Relaxed structures: HfSn2GeO8

In HfSn2GeO8, one O atom in 16 (next to 1 Hf and 2 Sn) was replaced by N, S or Cl. All runs used one cell of 24 atoms, in which the atoms and the lattice relaxed.

HfSn2GeO8 (P-4m2), relaxed in r2SCAN (VASP):
{"group": "P-4m2", "cell": {"a": 3.91, "c": 10.164}, "sites": [["Ge", "1d", 0, 0, 0.5], ["Hf", "1b", 0.5, 0.5, 0], ["O", "2e", 0, 0, 0.3167], ["O", "2f", 0.5, 0.5, 0.2101], ["O", "2g", 0, 0.5, 0.5306], ["O", "2g", 0, 0.5, 0.9435], ["Sn", "2g", 0, 0.5, 0.7346]]}

HfSn2GeO8 (P-4m2), relaxed in PBEsol (VASP):
{"group": "P-4m2", "cell": {"a": 3.912, "c": 10.22}, "sites": [["Ge", "1d", 0, 0, 0.5], ["Hf", "1b", 0.5, 0.5, 0], ["O", "2e", 0, 0, 0.3172], ["O", "2f", 0.5, 0.5, 0.2083], ["O", "2g", 0, 0.5, 0.5317], ["O", "2g", 0, 0.5, 0.9433], ["Sn", "2g", 0, 0.5, 0.7349]]}

HfSn2GeO8 (P-4m2), relaxed in vdW-DF2 (VASP):
{"group": "P-4m2", "cell": {"a": 4.01, "c": 10.504}, "sites": [["Ge", "1d", 0, 0, 0.5], ["Hf", "1b", 0.5, 0.5, 0], ["O", "2e", 0, 0, 0.3164], ["O", "2f", 0.5, 0.5, 0.207], ["O", "2g", 0, 0.5, 0.5336], ["O", "2g", 0, 0.5, 0.945], ["Sn", "2g", 0, 0.5, 0.736]]}

N substituting for O (next to 1 Hf and 2 Sn) in HfSn2GeO8 (P-4m2), 1 in 16, spin-polarized, relaxed in r2SCAN (VASP):
24
Lattice="-3.9178 3.9137 0 -3.9178 -3.9137 0 3.9178 0 10.2375" pbc="T T T"
O -3.92 -1.957 0.555
O -3.916 1.957 0.555
O -1.959 1.957 2.129
N -1.959 -1.957 2.211
Sn -3.952 -1.957 2.741
Sn -3.883 1.957 2.741
O -3.918 0 3.264
O 0 0 3.264
O -3.995 -1.957 4.824
O -3.84 1.957 4.824
Ge -3.918 0 5.131
Ge 0 0 5.131
O -1.959 -0.055 5.439
O 1.959 0.055 5.439
O -3.918 0 6.995
O 0 0 6.995
Sn -1.959 -0.005 7.509
Sn 1.959 0.005 7.509
O -1.959 -1.957 8.085
O -1.959 1.957 8.058
O -1.959 0.002 9.639
O 1.959 -0.002 9.639
Hf -1.959 -1.957 10.214
Hf -1.959 1.957 10.197

N substituting for O (next to 1 Hf and 2 Sn) in HfSn2GeO8 (P-4m2), 1 in 16, spin-polarized, relaxed in PBEsol (VASP):
24
Lattice="-3.9131 3.9147 0 -3.9131 -3.9147 0 3.9131 0 10.3071" pbc="T T T"
O -3.914 -1.957 0.559
O -3.912 1.957 0.559
O -1.957 1.957 2.125
N -1.957 -1.957 2.193
Sn -3.942 -1.957 2.757
Sn -3.884 1.957 2.757
O -3.913 0 3.296
O 0 0 3.296
O -3.993 -1.957 4.845
O -3.833 1.957 4.845
Ge -3.913 0 5.168
Ge 0 0 5.168
O -1.957 -0.059 5.49
O 1.957 0.059 5.49
O -3.913 0 7.037
O 0 0 7.037
Sn -1.957 -0.005 7.566
Sn 1.957 0.005 7.566
O -1.957 1.957 8.131
O -1.957 -1.957 8.159
O -1.957 0.001 9.702
O 1.957 -0.001 9.702
Hf -1.957 -1.957 10.283
Hf -1.957 1.957 10.266

N substituting for O (next to 1 Hf and 2 Sn) in HfSn2GeO8 (P-4m2), 1 in 16, spin-polarized, relaxed in vdW-DF2 (VASP):
24
Lattice="-4.0093 4.014 0 -4.0093 -4.014 0 4.0093 0 10.604" pbc="T T T"
O -4.009 -2.007 0.553
O -4.009 2.007 0.553
N -2.005 -2.007 2.239
O -2.005 2.007 2.171
Sn -4.041 -2.007 2.828
Sn -3.978 2.007 2.828
O -4.009 0 3.382
O 0 0 3.382
O -4.107 -2.007 4.965
O -3.912 2.007 4.965
Ge -4.009 0 5.317
Ge 0 0 5.317
O -2.005 -0.077 5.669
O 2.005 0.077 5.669
O -4.009 0 7.249
O 0 0 7.249
Sn -2.005 -0.008 7.796
Sn 2.005 0.008 7.796
O -2.005 -2.007 8.411
O -2.005 2.007 8.379
O -2.005 0.001 9.999
O 2.005 -0.001 9.999
Hf -2.005 -2.007 10.58
Hf -2.005 2.007 10.555

S substituting for O (next to 1 Hf and 2 Sn) in HfSn2GeO8 (P-4m2), 1 in 16, relaxed in r2SCAN (VASP):
24
Lattice="-3.8566 3.927 0 -3.8566 -3.927 0 3.8566 0 10.9699" pbc="T T T"
O -3.862 -1.963 0.321
O -3.851 1.963 0.321
S -1.928 -1.963 2.179
O -1.928 1.963 2.27
Sn -4.034 -1.963 3.225
Sn -3.679 1.963 3.225
O -3.857 0 3.76
O 0 0 3.76
O -3.696 1.963 5.279
O -0.161 1.963 5.279
Ge -3.857 0 5.623
Ge 0 0 5.623
O -1.928 -0.12 5.931
O 1.928 0.12 5.931
O -3.857 0 7.471
O 0 0 7.471
Sn -1.928 -0.021 8.05
Sn 1.928 0.021 8.05
O -1.928 1.963 8.53
O -1.928 -1.963 8.62
O -1.928 -0.008 10.13
O 1.928 0.008 10.13
Hf -1.928 1.963 10.661
Hf -1.928 -1.963 10.77

S substituting for O (next to 1 Hf and 2 Sn) in HfSn2GeO8 (P-4m2), 1 in 16, relaxed in PBEsol (VASP):
24
Lattice="-3.8699 3.9284 0 -3.8699 -3.9284 0 3.8699 0 10.9341" pbc="T T T"
O -3.87 -1.964 0.356
O -3.87 1.964 0.356
S -1.935 -1.964 2.164
O -1.935 1.964 2.216
Sn -4.052 -1.964 3.181
Sn -3.688 1.964 3.181
O -3.87 0 3.728
O 0 0 3.728
O -3.689 1.964 5.241
O -0.18 1.964 5.241
Ge -3.87 0 5.594
Ge 0 0 5.594
O -1.935 -0.137 5.914
O 1.935 0.137 5.914
O -3.87 0 7.446
O 0 0 7.446
Sn -1.935 -0.025 8.027
Sn 1.935 0.025 8.027
O -1.935 1.964 8.52
O -1.935 -1.964 8.625
O -1.935 -0.012 10.118
O 1.935 0.012 10.118
Hf -1.935 1.964 10.639
Hf -1.935 -1.964 10.769

S substituting for O (next to 1 Hf and 2 Sn) in HfSn2GeO8 (P-4m2), 1 in 16, relaxed in vdW-DF2 (VASP):
24
Lattice="-3.9334 4.0331 0 -3.9334 -4.0331 0 3.9334 0 11.4461" pbc="T T T"
O -3.936 -2.017 0.264
O -3.931 2.017 0.264
S -1.967 -2.017 2.225
O -1.967 2.017 2.353
Sn -4.112 -2.017 3.385
Sn -3.755 2.017 3.385
O -3.933 0 3.952
O 0 0 3.952
O -3.74 2.017 5.495
O -0.194 2.017 5.495
Ge -3.933 0 5.881
Ge 0 0 5.881
O -1.967 -0.158 6.234
O 1.967 0.158 6.234
O -3.933 0 7.797
O 0 0 7.797
Sn -1.967 -0.025 8.418
Sn 1.967 0.025 8.418
O -1.967 2.017 8.929
O -1.967 -2.017 9.022
O -1.967 -0.008 10.56
O 1.967 0.008 10.56
Hf -1.967 2.017 11.091
Hf -1.967 -2.017 11.207

Cl substituting for O (next to 1 Hf and 2 Sn) in HfSn2GeO8 (P-4m2), 1 in 16, relaxed in r2SCAN (VASP):
24
Lattice="-3.9511 3.9223 0.118 -3.9507 -3.922 -0.1187 3.9518 0.3093 10.4935" pbc="T T T"
O -3.913 -2.308 0.5
O -4.005 1.613 0.615
Cl -1.983 -0.759 2.04
O -1.985 2.263 2.092
Sn -4.137 -1.73 2.808
Sn -3.782 2.192 2.929
O -4.234 0.273 3.43
O 0.264 0.273 3.433
O -4.051 -1.745 4.897
O -3.865 2.174 5.016
Ge -4.006 0.192 5.313
Ge 0.038 0.193 5.315
O -1.981 0.133 5.583
O 1.968 0.255 5.675
O -3.955 0.143 7.188
O -0.009 0.145 7.191
Sn -1.984 0.112 7.668
Sn 1.968 0.156 7.717
O -1.981 -1.834 8.246
O -1.984 2.066 8.327
O -1.985 0.048 9.82
O 1.968 0.076 9.78
Hf -1.983 1.999 10.389
Hf 1.967 2.014 10.498

Cl substituting for O (next to 1 Hf and 2 Sn) in HfSn2GeO8 (P-4m2), 1 in 16, relaxed in PBEsol (VASP):
24
Lattice="-3.9556 3.9242 0.1092 -3.9559 -3.9245 -0.1097 3.9564 0.2855 10.5068" pbc="T T T"
O -3.92 -2.297 0.521
O -4.008 1.626 0.627
Cl -1.986 -0.749 2.032
O -1.987 2.254 2.085
Sn -4.135 -1.753 2.797
Sn -3.793 2.172 2.91
O -4.245 0.251 3.418
O 0.272 0.252 3.421
O -4.053 -1.764 4.885
O -3.874 2.159 4.996
Ge -4.01 0.178 5.313
Ge 0.036 0.179 5.315
O -1.984 0.119 5.598
O 1.969 0.238 5.685
O -3.962 0.125 7.196
O -0.009 0.129 7.199
Sn -1.985 0.095 7.685
Sn 1.97 0.138 7.731
O -1.984 -1.851 8.283
O -1.987 2.049 8.36
O 1.971 0.061 9.801
O -1.986 0.034 9.851
Hf -1.986 1.987 10.414
Hf 1.969 1.999 10.515
